Relaxed structures: SnSi4C5

In SnSi4C5, every Sn atom was replaced by Ge or Hf. Each began in the structure of SnSi4C5, and the atoms and the lattice relaxed within its symmetry.

GeSi4C5 (Cm), held on the lattice of SnSi4C5, relaxed in PBE (VASP):
{"group": "Cm", "cell": {"a": 10.586, "b": 3.186, "c": 7.831, "beta": 119.43}, "sites": [["C", "2a", 0.0926, 0.5, 0.3877], ["C", "2a", 0.2019, 0, 0.8107], ["C", "2a", 0.2986, 0.5, 0.2014], ["C", "2a", 0.4081, 0, 0.6019], ["C", "2a", 0.4987, 0.5, 0.9979], ["Ge", "2a", 0.1998, 0, 0.549], ["Si", "2a", 0.0025, 0, 0.7523], ["Si", "2a", 0.0981, 0.5, 0.1459], ["Si", "2a", 0.3011, 0.5, 0.9546], ["Si", "2a", 0.3986, 0, 0.3485]]}
